Relaxed structures: Hf4GaC3

In Hf4GaC3, every Ga atom was replaced by Zn or In. Each began in the structure of Hf4GaC3, and the atoms and the lattice relaxed within its symmetry.

Hf4GaC3 (P63/mmc), relaxed in PBEsol (VASP):
{"group": "P6_3/mmc", "cell": {"a": 3.27, "c": 24.343}, "sites": [["C", "2a", 0, 0, 0], ["C", "4f", "1/3", "2/3", 0.6112], ["Ga", "2c", "1/3", "2/3", 0.25], ["Hf", "4e", 0, 0, 0.1586], ["Hf", "4f", "1/3", "2/3", 0.0527]]}

Hf4ZnC3 (P63/mmc), relaxed in PBEsol (VASP):
{"group": "P6_3/mmc", "cell": {"a": 3.26, "c": 24.581}, "sites": [["C", "2a", 0, 0, 0], ["C", "4f", "1/3", "2/3", 0.6103], ["Hf", "4e", 0, 0, 0.1576], ["Hf", "4f", "1/3", "2/3", 0.0524], ["Zn", "2c", "1/3", "2/3", 0.25]]}

Hf4InC3 (P63/mmc), relaxed in PBEsol (VASP):
{"group": "P6_3/mmc", "cell": {"a": 3.286, "c": 25.198}, "sites": [["C", "2a", 0, 0, 0], ["C", "4f", "1/3", "2/3", 0.6073], ["Hf", "4e", 0, 0, 0.152], ["Hf", "4f", "1/3", "2/3", 0.0505], ["In", "2c", "1/3", "2/3", 0.25]]}
